Relaxed structures: BaCa3Ge2

Films of BaCa3Ge2 with (110) faces were cut to different thicknesses. Each has the bulk's composition, and bare surfaces. Indices refer to the conventional cell of the ordered crystal (Pmc21). The in-plane lattice was held at the bulk's, and all atoms relaxed.

BaCa3Ge2 (Pmc21), relaxed in PBEsol:
{"group": "Pmc2_1", "cell": {"a": 4.92, "b": 9.023, "c": 8.049}, "sites": [["Ba", "2a", 0, 0.0742, 0.9995], ["Ca", "2a", 0, 0.3325, 0.627], ["Ca", "2b", 0.5, 0.1826, 0.3326], ["Ca", "2b", 0.5, 0.4308, 0.9484], ["Ge", "2a", 0, 0.3609, 0.2524], ["Ge", "2b", 0.5, 0.1532, 0.7148]]}

BaCa3Ge2 (Pmc21), relaxed in r2SCAN:
{"group": "Pmc2_1", "cell": {"a": 4.974, "b": 9.079, "c": 8.186}, "sites": [["Ba", "2a", 0, 0.0751, 0.9992], ["Ca", "2a", 0, 0.334, 0.6262], ["Ca", "2b", 0.5, 0.1827, 0.3346], ["Ca", "2b", 0.5, 0.4307, 0.9453], ["Ge", "2a", 0, 0.3602, 0.2555], ["Ge", "2b", 0.5, 0.1549, 0.714]]}

The (110) surface of BaCa3Ge2 (Pmc21), 4.3 Å film, relaxed in HSE06:
12
Lattice="8.1977 0 0 0 10.4285 0 0 0 16.722" pbc="T T F"
Ba 0.616 9.969 6.566
Ca 3.247 4.713 7.322
Ca 4.719 7.837 7.298
Ca 7.183 2.71 7.48
Ge 5.913 0.016 8.197
Ge 1.888 7.498 8.233
Ge 1.814 2.374 8.525
Ge 5.987 5.321 8.489
Ca 3.084 10.109 9.242
Ca 0.621 4.981 9.424
Ca 7.346 8.106 9.4
Ba 4.715 2.85 10.156

The (110) surface of BaCa3Ge2 (Pmc21), 4.3 Å film, relaxed in PBEsol:
12
Lattice="8.0492 0 0 0 10.2776 0 0 0 16.722" pbc="T T F"
Ba 0.696 9.893 6.629
Ca 4.637 7.761 7.172
Ca 3.133 4.626 7.331
Ca 7.059 2.775 7.354
Ge 5.773 0.069 8.158
Ge 1.842 7.337 8.243
Ge 5.866 5.296 8.479
Ge 1.748 2.286 8.564
Ca 7.158 8.007 9.391
Ca 3.035 9.858 9.368
Ca 0.612 4.872 9.55
Ba 4.72 2.74 10.093

The (110) surface of BaCa3Ge2 (Pmc21), 4.3 Å film, relaxed in r2SCAN:
12
Lattice="8.1882 0 0 0 10.3514 0 0 0 16.722" pbc="T T F"
Ba 0.626 9.901 6.566
Ca 3.233 4.687 7.334
Ca 4.708 7.776 7.307
Ca 7.175 2.677 7.489
Ge 5.903 0.009 8.207
Ge 1.894 7.448 8.249
Ge 1.809 2.364 8.515
Ge 5.989 5.276 8.473
Ca 3.081 10.047 9.233
Ca 0.614 4.948 9.415
Ca 7.327 8.037 9.388
Ba 4.72 2.823 10.156

The (110) surface of BaCa3Ge2 (Pmc21), 8.6 Å film, relaxed in HSE06:
24
Lattice="8.1977 0 0 0 10.4285 0 0 0 21.0419" pbc="T T F"
Ba 0.409 9.93 6.567
Ca 3.378 4.813 7.063
Ca 6.748 2.668 7.47
Ca 5.211 7.813 7.649
Ge 1.592 2.428 7.764
Ge 2.229 7.546 8.002
Ge 6.059 10.391 8.841
Ca 0.691 5.179 8.944
Ca 3.002 10.259 8.945
Ge 5.917 5.189 8.959
Ba 4.019 2.937 10.316
Ca 7.878 8.373 10.309
Ba 8.118 1.843 10.726
Ca 3.779 6.835 10.733
Ca 7.101 4.95 12.097
Ge 1.818 10.02 12.083
Ca 4.79 10.03 12.098
Ge 1.96 4.818 12.201
Ge 6.328 7.663 13.04
Ge 5.691 2.353 13.278
Ca 1.112 7.396 13.393
Ca 2.649 2.112 13.572
Ca 7.477 10.396 13.979
Ba 4.508 5.279 14.475

The (110) surface of BaCa3Ge2 (Pmc21), 8.6 Å film, relaxed in PBEsol:
24
Lattice="8.0492 0 0 0 10.2776 0 0 0 21.0419" pbc="T T F"
Ba 0.394 9.789 6.617
Ca 3.316 4.749 7.092
Ca 6.603 2.625 7.51
Ca 5.133 7.704 7.655
Ge 1.562 2.383 7.805
Ge 2.184 7.431 8.025
Ge 5.95 10.235 8.894
Ca 0.697 5.088 8.989
Ge 5.81 5.132 8.992
Ca 2.933 10.11 8.98
Ba 3.953 2.892 10.306
Ca 7.745 8.213 10.313
Ba 7.978 1.819 10.736
Ca 3.721 6.776 10.729
Ge 1.926 4.754 12.148
Ca 6.957 4.879 12.062
Ge 1.785 9.857 12.05
Ca 4.721 9.901 12.053
Ge 6.208 7.558 13.017
Ge 5.587 2.328 13.237
Ca 1.108 7.285 13.387
Ca 2.578 2.086 13.532
Ca 7.341 10.239 13.95
Ba 4.418 5.2 14.425

The (110) surface of BaCa3Ge2 (Pmc21), 8.6 Å film, relaxed in r2SCAN:
24
Lattice="8.1882 0 0 0 10.3514 0 0 0 21.0419" pbc="T T F"
Ba 0.419 9.832 6.567
Ca 3.367 4.772 7.074
Ca 6.74 2.624 7.49
Ca 5.202 7.748 7.654
Ge 1.583 2.408 7.77
Ge 2.239 7.483 8.012
Ca 0.688 5.142 8.941
Ca 2.996 10.189 8.947
Ge 6.038 10.298 8.877
Ge 5.92 5.149 8.966
Ba 4.022 2.906 10.309
Ca 7.866 8.3 10.317
Ba 8.116 1.839 10.733
Ca 3.772 6.797 10.725
Ca 7.09 4.908 12.095
Ge 1.825 9.947 12.076
Ca 4.782 9.954 12.101
Ge 1.944 4.799 12.165
Ge 6.333 7.614 13.03
Ge 5.677 2.337 13.272
Ca 1.108 7.349 13.388
Ca 2.646 2.121 13.552
Ca 7.461 10.325 13.968
Ba 4.513 5.264 14.475

The (110) surface of BaCa3Ge2 (Pmc21), 13.0 Å film, relaxed in HSE06:
36
Lattice="8.1977 0 0 0 10.4285 0 0 0 25.3618" pbc="T T F"
Ba 0.45 9.935 6.445
Ca 3.356 4.78 6.996
Ca 6.692 2.538 7.539
Ge 1.577 2.391 7.708
Ca 5.28 7.723 7.693
Ge 2.227 7.538 7.858
Ca 0.622 5.132 8.81
Ca 3.12 10.282 8.806
Ge 5.818 5.088 8.896
Ge 6.182 10.284 8.856
Ca 0.033 8.408 10.173
Ba 3.859 2.962 10.379
Ca 3.458 6.973 10.681
Ba 8.181 1.857 10.838
Ca 6.756 5.271 11.763
Ge 2.185 9.905 11.867
Ca 5.218 10.001 11.857
Ge 1.587 4.883 11.99
Ge 5.686 2.288 13.372
Ca 1.119 7.598 13.505
Ge 6.284 7.694 13.495
Ca 2.657 1.9 13.599
Ba 4.082 5.314 14.524
Ca 7.557 0.198 14.681
Ba 7.958 4.209 14.983
Ca 4.132 9.191 15.189
Ge 1.72 2.082 16.466
Ge 2.083 7.315 16.506
Ca 4.721 2.039 16.552
Ca 7.219 7.317 16.555
Ge 6.326 10.061 17.504
Ge 5.676 4.78 17.654
Ca 1.181 9.876 17.669
Ca 2.593 4.633 17.823
Ca 7.455 2.39 18.365
Ba 4.549 7.664 18.917

The (110) surface of BaCa3Ge2 (Pmc21), 13.0 Å film, relaxed in PBEsol:
36
Lattice="8.0492 0 0 0 10.2776 0 0 0 25.3618" pbc="T T F"
Ba 0.431 9.784 6.544
Ca 3.291 4.712 7.06
Ca 6.543 2.5 7.597
Ca 5.199 7.616 7.714
Ge 1.545 2.344 7.796
Ge 2.185 7.416 7.935
Ca 0.617 5.048 8.885
Ca 3.049 10.122 8.881
Ge 6.071 10.13 8.92
Ge 5.707 5.032 8.959
Ca 8.043 8.227 10.248
Ba 3.799 2.909 10.394
Ca 3.453 6.886 10.713
Ba 8.039 1.812 10.857
Ca 6.619 5.136 11.805
Ge 2.146 9.757 11.899
Ca 5.136 9.874 11.871
Ge 1.571 4.806 11.989
Ge 5.596 2.261 13.373
Ca 1.112 7.47 13.491
Ge 6.171 7.587 13.463
Ca 2.594 1.931 13.557
Ba 4.014 5.255 14.504
Ca 7.478 0.181 14.649
Ba 7.824 4.158 14.967
Ca 4.019 9.117 15.114
Ge 1.682 2.035 16.403
Ge 2.047 7.215 16.442
Ca 4.642 2.019 16.477
Ca 7.073 7.223 16.48
Ge 6.209 9.928 17.426
Ge 5.57 4.723 17.565
Ca 1.174 9.728 17.648
Ca 2.518 4.567 17.765
Ca 7.315 2.355 18.301
Ba 4.455 7.561 18.818

The (110) surface of BaCa3Ge2 (Pmc21), 13.0 Å film, relaxed in r2SCAN:
36
Lattice="8.1882 0 0 0 10.3514 0 0 0 25.3618" pbc="T T F"
Ba 0.456 9.837 6.447
Ca 3.348 4.725 7.022
Ca 6.684 2.49 7.562
Ge 1.567 2.365 7.73
Ca 5.272 7.646 7.701
Ge 2.233 7.469 7.875
Ca 0.612 5.089 8.802
Ca 3.123 10.209 8.801
Ge 5.817 5.033 8.912
Ge 6.165 10.182 8.883
Ca 0.041 8.331 10.177
Ba 3.853 2.923 10.4
Ca 3.446 6.926 10.671
Ba 8.169 1.836 10.851
Ca 6.749 5.238 11.765
Ge 2.201 9.828 11.847
Ca 5.216 9.905 11.863
Ge 1.572 4.87 11.968
Ge 5.666 2.248 13.394
Ca 1.122 7.564 13.499
Ge 6.295 7.641 13.515
Ca 2.654 1.88 13.597
Ba 4.075 5.282 14.511
Ca 7.541 0.191 14.691
Ba 7.947 4.195 14.962
Ca 4.136 9.138 15.185
Ge 1.723 2.085 16.45
Ge 2.071 7.287 16.478
Ca 4.706 2.029 16.56
Ca 7.217 7.26 16.561
Ge 6.327 10.001 17.487
Ge 5.661 4.753 17.632
Ca 1.177 9.823 17.661
Ca 2.59 4.628 17.8
Ca 7.442 2.392 18.34
Ba 4.551 7.632 18.915
